Crystal record: Ag3BiTe4 (C2/m)

The starting structure is a calculated one from the Alexandria database (agm006041887).

The geometry is from r2SCAN (VASP, 500 eV cutoff) under symmetry constraints. Single-point runs followed with the hybrid HSE06 (VASP). Values from PBEsol (VASP) and the machine-learned potential PET-OMat-S follow a separate relaxation.

Computing times, on virtual CPUs of a shared Intel Xeon server
Method | k-points | One run
r2SCAN (VASP) | 6×6×9 | not given
r2SCAN (GPAW) | 6×6×9 | 4.7 min on 8 CPUs
PBEsol (VASP) | 6×6×9 | not given
HLE17 (VASP) | 6×6×9 | not given
HSE06 (VASP) | 6×6×8 | not given
PET-OMat-S | n/a | under 1 s on 1 CPU
One run is the wall time to compute the 8-atom cell from scratch, at fixed geometry with those k-points, plus any analysis of its bands, orbitals and charges, which differs between methods. HSE06 (VASP) takes its exact exchange from every second k-point along each axis.

HSE06 tends to make a metal's bands too wide and its moments too large, so a GGA is often nearer to measurement. The density of states is a broadened average over interpolated bands, and can be 20% or more from the value at the Fermi level itself.

{"space_group": "C2/m (No. 12)", "abc_angstrom": [11.779, 8.536, 4.439], "angles": [90, 90.08, 90], "sites": [["Ag", "2a", 0, 0, 0], ["Ag", "4f", 0.25, 0.25, 0.5], ["Te", "4h", 0, 0.2397, 0.5], ["Te", "4i", 0.2393, 0, 0.1079], ["Bi", "2b", 0, 0.5, 0]]}

Property | r2SCAN | HSE06 | PBEsol | PET-OMat-S
Formation energy (eV/atom) | −0.096 | n/a | −0.056 | −0.088
Volume per atom (Å³) | 27.89 | n/a | 26.36 | 28.28
Density of states at E_F (states/eV per atom) | 0.37 | 0.29 | 0.39 | n/a

It has no band gap in r2SCAN, and the states at the Fermi level are mainly Te p and Ag d. It has none in HSE06 either.

At 0 K, PET-OMat-S finds a vibration that is very soft or unstable.